Relaxed structures: MoRu7

In MoRu7, every Mo atom was replaced by Ti or Nb. Each began in the structure of MoRu7, and the atoms and the lattice relaxed within its symmetry.

MoRu7 (Fmm2), relaxed in PBEsol (our DFT code):
{"group": "Fmm2", "cell": {"a": 5.412, "b": 8.552, "c": 9.362}, "sites": [["Mo", "4a", 0, 0, 0.5427], ["Ru", "4a", 0, 0, 0.043], ["Ru", "8b", 0.25, 0.25, 0.4581], ["Ru", "8c", 0, 0.2487, 0.2091], ["Ru", "8d", 0.2492, 0, 0.79]]}

MoRu7 (Fmm2), relaxed in TM (VASP):
{"group": "Fmm2", "cell": {"a": 5.437, "b": 8.603, "c": 9.404}, "sites": [["Mo", "4a", 0, 0, 0.5426], ["Ru", "4a", 0, 0, 0.0429], ["Ru", "8b", 0.25, 0.25, 0.4581], ["Ru", "8c", 0, 0.2486, 0.209], ["Ru", "8d", 0.2492, 0, 0.7901]]}

MoRu7 (Fmm2), relaxed in r2SCAN+D3(BJ) (our DFT code):
{"group": "Fmm2", "cell": {"a": 5.419, "b": 8.555, "c": 9.372}, "sites": [["Mo", "4a", 0, 0, 0.5429], ["Ru", "4a", 0, 0, 0.0431], ["Ru", "8b", 0.25, 0.25, 0.4581], ["Ru", "8c", 0, 0.2487, 0.209], ["Ru", "8d", 0.2492, 0, 0.7899]]}

TiRu7 (Fmm2), relaxed in PBEsol (our DFT code):
{"group": "Fmm2", "cell": {"a": 5.418, "b": 8.57, "c": 9.311}, "sites": [["Ru", "4a", 0, 0, 0.0435], ["Ru", "8b", 0.25, 0.25, 0.4611], ["Ru", "8c", 0, 0.2458, 0.21], ["Ru", "8d", 0.2485, 0, 0.7886], ["Ti", "4a", 0, 0, 0.5369]]}

TiRu7 (Fmm2), relaxed in TM (VASP):
{"group": "Fmm2", "cell": {"a": 5.445, "b": 8.625, "c": 9.351}, "sites": [["Ru", "4a", 0, 0, 0.0432], ["Ru", "8b", 0.25, 0.25, 0.4611], ["Ru", "8c", 0, 0.2457, 0.2101], ["Ru", "8d", 0.2484, 0, 0.7886], ["Ti", "4a", 0, 0, 0.537]]}

TiRu7 (Fmm2), relaxed in r2SCAN+D3(BJ) (our DFT code):
{"group": "Fmm2", "cell": {"a": 5.428, "b": 8.575, "c": 9.314}, "sites": [["Ru", "4a", 0, 0, 0.0436], ["Ru", "8b", 0.25, 0.25, 0.4618], ["Ru", "8c", 0, 0.2455, 0.2103], ["Ru", "8d", 0.2482, 0, 0.7881], ["Ti", "4a", 0, 0, 0.5359]]}

NbRu7 (Fmm2), relaxed in PBEsol (our DFT code):
{"group": "Fmm2", "cell": {"a": 5.451, "b": 8.62, "c": 9.381}, "sites": [["Nb", "4a", 0, 0, 0.5388], ["Ru", "4a", 0, 0, 0.0437], ["Ru", "8b", 0.25, 0.25, 0.4592], ["Ru", "8c", 0, 0.2453, 0.2109], ["Ru", "8d", 0.2472, 0, 0.7886]]}

NbRu7 (Fmm2), relaxed in TM (VASP):
{"group": "Fmm2", "cell": {"a": 5.476, "b": 8.67, "c": 9.418}, "sites": [["Nb", "4a", 0, 0, 0.5388], ["Ru", "4a", 0, 0, 0.0434], ["Ru", "8b", 0.25, 0.25, 0.4594], ["Ru", "8c", 0, 0.2453, 0.2108], ["Ru", "8d", 0.2472, 0, 0.7887]]}

NbRu7 (Fmm2), relaxed in r2SCAN+D3(BJ) (our DFT code):
{"group": "Fmm2", "cell": {"a": 5.46, "b": 8.627, "c": 9.386}, "sites": [["Nb", "4a", 0, 0, 0.5381], ["Ru", "4a", 0, 0, 0.0439], ["Ru", "8b", 0.25, 0.25, 0.4597], ["Ru", "8c", 0, 0.2451, 0.2111], ["Ru", "8d", 0.2469, 0, 0.7882]]}
